Relaxed structures: SnReSe4

In SnReSe4, every Se atom was replaced by S or Te. Each began in the structure of SnReSe4, and the atoms and the lattice relaxed within its symmetry.

SnReS4 (C2/m), spin-polarized, unstable to distortion according to a learned potential, relaxed in rVV10:
{"group": "C2/m", "cell": {"a": 12.577, "b": 3.596, "c": 6.569, "beta": 119.99}, "sites": [["Re", "2d", 0, 0.5, 0.5], ["S", "4i", 0.1249, 0, 0.7701], ["S", "4i", 0.1287, 0.5, 0.3324], ["Sn", "2a", 0, 0, 0]]}

SnReTe4 (C2/m), spin-polarized, unstable to distortion according to a learned potential, relaxed in rVV10:
{"group": "C2/m", "cell": {"a": 13.796, "b": 3.999, "c": 7.595, "beta": 120.81}, "sites": [["Re", "2d", 0, 0.5, 0.5], ["Sn", "2a", 0, 0, 0], ["Te", "4i", 0.1294, 0, 0.7739], ["Te", "4i", 0.1378, 0.5, 0.3446]]}

SnReS4 (C2/m), held on the lattice of SnReSe4, spin-polarized, relaxed in r2SCAN+rVV10:
{"group": "C2/m", "cell": {"a": 13.445, "b": 3.726, "c": 6.649, "beta": 119.16}, "sites": [["Re", "2d", 0, 0.5, 0.5], ["S", "4i", 0.1096, 0, 0.7563], ["S", "4i", 0.1132, 0.5, 0.3024], ["Sn", "2a", 0, 0, 0]]}

SnReS4 (C2/m), held on the lattice of SnReSe4, spin-polarized, relaxed in rVV10:
{"group": "C2/m", "cell": {"a": 13.03, "b": 3.769, "c": 6.945, "beta": 120.54}, "sites": [["Re", "2d", 0, 0.5, 0.5], ["S", "4i", 0.1168, 0, 0.7542], ["S", "4i", 0.1193, 0.5, 0.3318], ["Sn", "2a", 0, 0, 0]]}
